Relaxed structures: In4Ga4P7As

In In4Ga4P7As, one In atom in 12 (site 1 of 4) was replaced by Cd or Pb. All runs used one cell of 48 atoms, in which the atoms and the lattice relaxed.

In4Ga4P7As (Cm), relaxed in PBEsol:
{"group": "Cm", "cell": {"a": 13.367, "b": 4.023, "c": 13.915, "beta": 100.08}, "sites": [["As", "2a", 0.4441, 0.5, 0.6573], ["Ga", "2a", 0.0002, 0.5, 0.2487], ["Ga", "2a", 0.0013, 0, 0.002], ["Ga", "2a", 0.002, 0.5, 0.7557], ["Ga", "2a", 0.5, 0.5, 0.4946], ["In", "2a", 0.2453, 0.5, 0.6245], ["In", "2a", 0.2506, 0, 0.3739], ["In", "2a", 0.2515, 0.5, 0.1251], ["In", "2a", 0.2527, 0, 0.8762], ["P", "2a", 0.1778, 0, 0.5277], ["P", "2a", 0.179, 0.5, 0.2792], ["P", "2a", 0.1801, 0, 0.0303], ["P", "2a", 0.1803, 0.5, 0.782], ["P", "2a", 0.444, 0, 0.4042], ["P", "2a", 0.4451, 0.5, 0.1576], ["P", "2a", 0.446, 0, 0.911]]}

In4Ga4P7As (Cm), relaxed in r2SCAN+rVV10:
{"group": "Cm", "cell": {"a": 13.381, "b": 4.022, "c": 13.917, "beta": 100.04}, "sites": [["As", "2a", 0.444, 0.5, 0.6574], ["Ga", "2a", 0.0001, 0, 0.4949], ["Ga", "2a", 0.0004, 0.5, 0.2487], ["Ga", "2a", 0.0015, 0, 0.0019], ["Ga", "2a", 0.0021, 0.5, 0.7554], ["In", "2a", 0.2455, 0.5, 0.6245], ["In", "2a", 0.2507, 0, 0.374], ["In", "2a", 0.2515, 0.5, 0.1251], ["In", "2a", 0.2526, 0, 0.8762], ["P", "2a", 0.1776, 0, 0.5278], ["P", "2a", 0.1789, 0.5, 0.2792], ["P", "2a", 0.1799, 0, 0.0303], ["P", "2a", 0.18, 0.5, 0.7819], ["P", "2a", 0.4441, 0, 0.4044], ["P", "2a", 0.4452, 0.5, 0.1576], ["P", "2a", 0.446, 0, 0.9108]]}

In4Ga4P7As (Cm), relaxed in HSE06:
{"group": "Cm", "cell": {"a": 13.429, "b": 4.036, "c": 13.986, "beta": 99.99}, "sites": [["As", "2a", 0.4437, 0.5, 0.6573], ["Ga", "2a", 0.0002, 0, 0.4948], ["Ga", "2a", 0.0005, 0.5, 0.2487], ["Ga", "2a", 0.0015, 0, 0.0019], ["Ga", "2a", 0.0022, 0.5, 0.7555], ["In", "2a", 0.2452, 0.5, 0.6245], ["In", "2a", 0.2505, 0, 0.3739], ["In", "2a", 0.2513, 0.5, 0.1251], ["In", "2a", 0.2524, 0, 0.8762], ["P", "2a", 0.1781, 0, 0.5278], ["P", "2a", 0.1794, 0.5, 0.2793], ["P", "2a", 0.1804, 0, 0.0304], ["P", "2a", 0.1805, 0.5, 0.7821], ["P", "2a", 0.4437, 0, 0.4042], ["P", "2a", 0.4448, 0.5, 0.1575], ["P", "2a", 0.4456, 0, 0.9107]]}

Cd substituting for In (site 1 of 4) in In4Ga4P7As (Cm), 1 in 12, relaxed in r2SCAN:
48
Lattice="6.724 -6.028 0.0041 -6.724 -6.028 -0.0041 2.4273 0 -13.7596" pbc="T T T"
P 2.939 -10.041 -12.532
P 2.918 -6.028 -12.534
P 2.939 -2.015 -12.532
In -1.273 -8.063 -12.056
Cd 5.4 -6.028 -12.069
In -1.273 -3.993 -12.056
P 6.217 -8.021 -10.756
P -0.534 -6.028 -10.759
P 6.217 -4.036 -10.756
Ga 1.795 -10.035 -10.401
Ga 1.795 -6.028 -10.427
Ga 1.795 -2.021 -10.401
As 2.366 -8.026 -9.043
As -4.374 -6.028 -9.049
As 2.366 -4.03 -9.043
In 4.96 -8.039 -8.609
In -1.79 -6.028 -8.595
In 4.96 -4.017 -8.609
P -1.102 -8.036 -7.257
P 5.622 -6.028 -7.257
P -1.102 -4.02 -7.257
Ga 1.207 -8.034 -6.816
Ga 1.207 -4.023 -6.816
Ga 1.202 0 -6.812
P 1.738 -10.044 -5.563
P 1.74 -6.028 -5.558
P 1.738 -2.012 -5.563
In -2.463 -8.037 -5.146
In 4.266 -6.028 -5.144
In -2.463 -4.019 -5.146
P 5 -8.039 -3.837
P -1.726 -6.028 -3.838
P 5 -4.017 -3.837
Ga 0.6 -10.042 -3.419
Ga 0.598 -6.028 -3.418
Ga 0.6 -2.014 -3.419
P 1.119 -8.033 -2.159
P -5.596 -6.028 -2.175
P 1.119 -4.023 -2.159
In 3.646 -8.006 -1.714
In -3.082 -6.028 -1.721
In 3.646 -4.05 -1.714
P -2.358 -8.049 -0.422
P 4.386 -6.028 -0.385
P -2.358 -4.007 -0.422
Ga -0.032 -8.019 -0.015
Ga 6.695 -6.028 -0.032
Ga -0.032 -4.037 -0.015

Cd substituting for In (site 1 of 4) in In4Ga4P7As (Cm), 1 in 12, relaxed in PBEsol:
48
Lattice="6.6941 -6.008 0.0015 -6.6941 -6.008 -0.0015 2.422 0 -13.7053" pbc="T T T"
P 2.931 -10.009 -12.485
P 2.921 -6.008 -12.486
P 2.931 -2.007 -12.485
In -1.264 -8.036 -12.005
Cd 5.38 -6.008 -12.023
In -1.264 -3.98 -12.005
P 6.186 -7.984 -10.724
P -0.529 -6.008 -10.717
P 6.186 -4.032 -10.724
Ga 1.79 -10.001 -10.364
Ga 1.796 -6.008 -10.388
Ga 1.79 -2.015 -10.364
As 2.359 -8 -9.008
As -4.354 -6.008 -9.012
As 2.359 -4.016 -9.008
In 4.944 -8.014 -8.579
In -1.78 -6.008 -8.561
In 4.944 -4.002 -8.579
P -1.097 -8.009 -7.227
P 5.596 -6.008 -7.231
P -1.097 -4.007 -7.227
Ga 1.207 -8.007 -6.786
Ga -5.492 -6.008 -6.784
Ga 1.207 -4.009 -6.786
P 1.732 -10.011 -5.54
P 1.735 -6.008 -5.535
P 1.732 -2.005 -5.54
In -2.452 -8.01 -5.124
In 4.248 -6.008 -5.125
In -2.452 -4.006 -5.124
P 4.978 -8.013 -3.823
P -1.718 -6.008 -3.82
P 4.978 -4.003 -3.823
Ga 0.603 -10.009 -3.404
Ga 0.601 -6.008 -3.402
Ga 0.603 -2.007 -3.404
P 1.116 -8.007 -2.15
P -5.571 -6.008 -2.163
P 1.116 -4.009 -2.15
In 3.631 -7.978 -1.708
In -3.068 -6.008 -1.711
In 3.631 -4.038 -1.708
P -2.348 -8.023 -0.418
P 4.359 -6.008 -0.376
P -2.348 -3.993 -0.418
Ga -0.028 -7.993 -0.015
Ga 6.667 -6.008 -0.035
Ga -0.028 -4.023 -0.015

Cd substituting for In (site 1 of 4) in In4Ga4P7As (Cm), 1 in 12, relaxed in r2SCAN+rVV10:
48
Lattice="6.7048 -6.0039 0.0054 -6.7048 -6.0039 -0.0054 2.4179 0 -13.7109" pbc="T T T"
P 2.929 -10.001 -12.487
P 2.907 -6.004 -12.49
P 2.929 -2.007 -12.487
In -1.273 -8.032 -12.015
Cd 5.377 -6.004 -12.027
In -1.273 -3.976 -12.015
P 6.2 -7.986 -10.717
P -0.533 -6.004 -10.721
P 6.2 -4.022 -10.717
Ga 1.79 -9.995 -10.365
Ga 1.789 -6.004 -10.39
Ga 1.79 -2.013 -10.365
As 2.357 -7.994 -9.011
As -4.363 -6.004 -9.017
As 2.357 -4.014 -9.011
In 4.942 -8.006 -8.578
In -1.789 -6.004 -8.566
In 4.942 -4.002 -8.578
P -1.098 -8.004 -7.231
P 5.606 -6.004 -7.229
P -1.098 -4.004 -7.231
Ga 1.204 -8.002 -6.792
Ga -5.506 -6.004 -6.793
Ga 1.204 -4.006 -6.792
P 1.732 -10.004 -5.543
P 1.734 -6.004 -5.539
P 1.732 -2.004 -5.543
In -2.46 -8.005 -5.129
In 4.25 -6.004 -5.126
In -2.46 -4.003 -5.129
P 4.987 -8.007 -3.821
P -1.72 -6.004 -3.824
P 4.987 -4.001 -3.821
Ga 0.599 -10.002 -3.407
Ga 0.596 -6.004 -3.406
Ga 0.599 -2.006 -3.407
P 1.115 -8.001 -2.151
P -5.581 -6.004 -2.168
P 1.115 -4.007 -2.151
In 3.633 -7.972 -1.708
In -3.076 -6.004 -1.716
In 3.633 -4.035 -1.708
P -2.349 -8.018 -0.42
P 4.375 -6.004 -0.378
P -2.349 -3.99 -0.42
Ga -0.031 -7.988 -0.016
Ga 6.678 -6.004 -0.03
Ga -0.031 -4.02 -0.016

Cd substituting for In (site 1 of 4) in In4Ga4P7As (Cm), 1 in 12, relaxed in HSE06:
48
Lattice="6.7358 -6.0263 0.0129 -6.7358 -6.0263 -0.0129 2.4136 0 -13.7747" pbc="T T T"
P 2.906 -6.026 -12.55
P 2.933 -10.038 -12.546
P 2.933 -2.014 -12.546
In -1.295 -8.06 -12.078
Cd 5.392 -6.026 -12.082
In -1.295 -3.993 -12.078
P 6.216 -8.023 -10.759
P -0.553 -6.026 -10.773
P 6.216 -4.03 -10.759
Ga 1.786 -10.032 -10.415
Ga 1.781 -6.026 -10.442
Ga 1.786 -2.021 -10.415
As -4.386 -6.026 -9.063
As 2.365 -8.022 -9.049
As 2.365 -4.031 -9.049
In 4.958 -8.036 -8.609
In -1.804 -6.026 -8.605
In 4.958 -4.017 -8.609
P -1.115 -8.033 -7.267
P 5.623 -6.026 -7.258
P -1.115 -4.019 -7.267
Ga 1.199 -8.031 -6.821
Ga -5.54 -6.026 -6.829
Ga 1.199 -4.021 -6.821
P 1.741 -10.041 -5.565
P 1.742 -6.026 -5.562
P 1.741 -2.011 -5.565
In -2.475 -8.035 -5.155
In -2.475 -4.018 -5.155
In 4.266 -6.026 -5.145
P 5.001 -8.037 -3.837
P -1.737 -6.026 -3.847
P 5.001 -4.016 -3.837
Ga 0.596 -10.039 -3.422
Ga 0.593 -6.026 -3.422
Ga 0.596 -2.013 -3.422
P 1.122 -8.031 -2.161
P -5.604 -6.026 -2.185
P 1.122 -4.022 -2.161
In 3.645 -8.005 -1.713
In -3.092 -6.026 -1.728
In 3.645 -4.048 -1.713
P -2.368 -8.048 -0.429
P 4.393 -6.026 -0.389
P -2.368 -4.005 -0.429
Ga -0.037 -8.017 -0.016
Ga 6.708 -6.026 -0.023
Ga -0.037 -4.036 -0.016

Pb substituting for In (site 1 of 4) in In4Ga4P7As (Cm), 1 in 12, relaxed in r2SCAN:
48
Lattice="6.7556 -6.0704 0.0061 -6.7556 -6.0704 -0.0061 2.4347 0 -13.7747" pbc="T T T"
P 2.778 -6.07 -12.581
P 2.953 -10.111 -12.548
P 2.953 -2.029 -12.548
In -1.281 -8.083 -12.078
Pb 5.447 -6.07 -12.06
In -1.281 -4.058 -12.078
P -0.557 -6.07 -10.758
P 6.289 -8.166 -10.716
P 6.289 -3.974 -10.716
Ga 1.858 -10.112 -10.39
Ga 1.768 -6.07 -10.393
Ga 1.858 -2.029 -10.39
As 2.38 -8.08 -9.05
As 2.38 -4.061 -9.05
As -4.391 -6.07 -9.047
In 4.972 -8.089 -8.573
In -1.803 -6.07 -8.584
In 4.972 -4.051 -8.573
P -1.103 -8.092 -7.264
P 5.66 -6.07 -7.25
P -1.103 -4.049 -7.264
Ga 1.21 -8.091 -6.814
Ga -5.547 -6.07 -6.807
Ga 1.21 -4.049 -6.814
P 1.748 -10.113 -5.567
P 1.748 -6.07 -5.567
P 1.748 -2.028 -5.567
In -2.474 -8.096 -5.154
In -2.474 -4.045 -5.154
In 4.28 -6.07 -5.145
P -1.735 -6.07 -3.859
P 5.021 -8.094 -3.844
P 5.021 -4.047 -3.844
Ga 0.597 -10.116 -3.431
Ga 0.587 -6.07 -3.438
Ga 0.597 -2.024 -3.431
P 1.109 -8.088 -2.175
P -5.617 -6.07 -2.189
P 1.109 -4.053 -2.175
In 3.639 -8.095 -1.741
In -3.09 -6.07 -1.744
In 3.639 -4.046 -1.741
P 4.461 -6.07 -0.479
P -2.386 -8.104 -0.437
P -2.386 -4.036 -0.437
Ga -0.061 -8.113 -0.05
Ga -0.061 -4.028 -0.05
Ga -6.731 -6.07 -0.04

Pb substituting for In (site 1 of 4) in In4Ga4P7As (Cm), 1 in 12, relaxed in PBEsol:
48
Lattice="6.7275 -6.0475 0.0012 -6.7275 -6.0475 -0.0012 2.4346 0 -13.7306" pbc="T T T"
P 2.949 -10.074 -12.512
P 2.805 -6.048 -12.536
P 2.949 -2.021 -12.512
In -1.271 -8.052 -12.041
Pb 5.443 -6.048 -12.028
In -1.271 -4.043 -12.041
P 6.261 -8.13 -10.686
P -0.546 -6.048 -10.725
P 6.261 -3.965 -10.686
Ga 1.86 -10.081 -10.365
Ga 1.775 -6.048 -10.359
Ga 1.86 -2.014 -10.365
As 2.365 -8.056 -9.022
As -4.369 -6.048 -9.01
As 2.365 -4.039 -9.022
In -1.787 -6.048 -8.555
In 4.947 -8.057 -8.546
In 4.947 -4.038 -8.546
P -1.097 -8.064 -7.24
P 5.635 -6.048 -7.227
P -1.097 -4.031 -7.24
Ga 1.209 -8.063 -6.787
Ga -5.519 -6.048 -6.776
Ga 1.209 -4.032 -6.787
P 1.743 -10.076 -5.547
P 1.742 -6.048 -5.549
P 1.743 -2.019 -5.547
In -2.464 -8.066 -5.135
In 4.26 -6.048 -5.128
In -2.464 -4.029 -5.135
P 5.002 -8.063 -3.834
P -1.725 -6.048 -3.844
P 5.002 -4.032 -3.834
Ga 0.601 -10.079 -3.419
Ga 0.593 -6.048 -3.427
Ga 0.601 -2.016 -3.419
P 1.109 -8.059 -2.171
P -5.593 -6.048 -2.178
P 1.109 -4.036 -2.171
In 3.626 -8.072 -1.738
In -3.076 -6.048 -1.737
In 3.626 -4.023 -1.738
P 4.439 -6.048 -0.481
P -2.369 -8.069 -0.429
P -2.369 -4.026 -0.429
Ga -0.046 -8.084 -0.053
Ga -0.046 -4.011 -0.053
Ga -6.698 -6.048 -0.035

Pb substituting for In (site 1 of 4) in In4Ga4P7As (Cm), 1 in 12, relaxed in r2SCAN+rVV10:
48
Lattice="6.7347 -6.048 0.0065 -6.7347 -6.048 -0.0065 2.4264 0 -13.7224" pbc="T T T"
P 2.943 -10.074 -12.501
P 2.765 -6.048 -12.534
P 2.943 -2.022 -12.501
In -1.279 -8.054 -12.033
Pb 5.424 -6.048 -12.015
In -1.279 -4.042 -12.033
P 6.271 -8.135 -10.677
P -0.556 -6.048 -10.716
P 6.271 -3.961 -10.677
Ga 1.854 -10.076 -10.35
Ga 1.762 -6.048 -10.352
Ga 1.854 -2.02 -10.35
As 2.372 -8.05 -9.016
As -4.38 -6.048 -9.011
As 2.372 -4.046 -9.016
In -1.801 -6.048 -8.55
In 4.955 -8.058 -8.541
In 4.955 -4.038 -8.541
P -1.098 -8.063 -7.237
P 5.644 -6.048 -7.221
P -1.098 -4.033 -7.237
Ga 1.208 -8.062 -6.788
Ga -5.529 -6.048 -6.78
Ga 1.208 -4.034 -6.788
P 1.742 -10.075 -5.546
P 1.741 -6.048 -5.546
P 1.742 -2.021 -5.546
In -2.469 -8.067 -5.135
In 4.264 -6.048 -5.125
In -2.469 -4.029 -5.135
P 5.007 -8.064 -3.829
P -1.728 -6.048 -3.846
P 5.007 -4.032 -3.829
Ga 0.596 -10.079 -3.417
Ga 0.586 -6.048 -3.425
Ga 0.596 -2.017 -3.417
P 1.104 -8.058 -2.166
P -5.6 -6.048 -2.182
P 1.104 -4.038 -2.166
In 3.625 -8.063 -1.734
In -3.082 -6.048 -1.739
In 3.625 -4.033 -1.734
P 4.449 -6.048 -0.474
P -2.378 -8.075 -0.436
P -2.378 -4.021 -0.436
Ga -0.06 -8.084 -0.05
Ga -0.06 -4.012 -0.05
Ga -6.708 -6.048 -0.039

Pb substituting for In (site 1 of 4) in In4Ga4P7As (Cm), 1 in 12, relaxed in HSE06:
48
Lattice="6.757 -6.0652 0.0107 -6.757 -6.0652 -0.0107 2.4259 0 -13.7896" pbc="T T T"
P 2.951 -10.101 -12.561
P 2.739 -6.065 -12.603
P 2.951 -2.029 -12.561
In -1.286 -8.079 -12.093
Pb 5.424 -6.065 -12.062
In -1.286 -4.051 -12.093
P -0.577 -6.065 -10.772
P 6.284 -8.166 -10.723
P 6.284 -3.964 -10.723
Ga 1.852 -10.095 -10.401
Ga 1.753 -6.065 -10.41
Ga 1.852 -2.035 -10.401
As 2.388 -8.067 -9.056
As -4.396 -6.065 -9.062
As 2.388 -4.063 -9.056
In 4.98 -8.085 -8.58
In -1.812 -6.065 -8.596
In 4.98 -4.045 -8.58
P -1.113 -8.081 -7.271
P 5.657 -6.065 -7.258
P -1.113 -4.049 -7.271
Ga 1.208 -8.083 -6.824
Ga -5.548 -6.065 -6.82
Ga 1.208 -4.047 -6.824
P 1.752 -10.103 -5.571
P 1.753 -6.065 -5.572
P 1.752 -2.028 -5.571
In -2.475 -8.089 -5.159
In 4.282 -6.065 -5.152
In -2.475 -4.042 -5.159
P -1.745 -6.065 -3.861
P 5.015 -8.086 -3.848
P 5.015 -4.045 -3.848
Ga 0.596 -10.108 -3.434
Ga 0.584 -6.065 -3.442
Ga 0.596 -2.023 -3.434
P 1.111 -8.079 -2.176
P -5.61 -6.065 -2.196
P 1.111 -4.051 -2.176
In 3.64 -8.078 -1.741
In -3.089 -6.065 -1.742
In 3.64 -4.053 -1.741
P 4.456 -6.065 -0.469
P -2.398 -8.105 -0.444
P -2.398 -4.025 -0.444
Ga -0.069 -8.104 -0.051
Ga -0.069 -4.026 -0.051
Ga -6.736 -6.065 -0.046
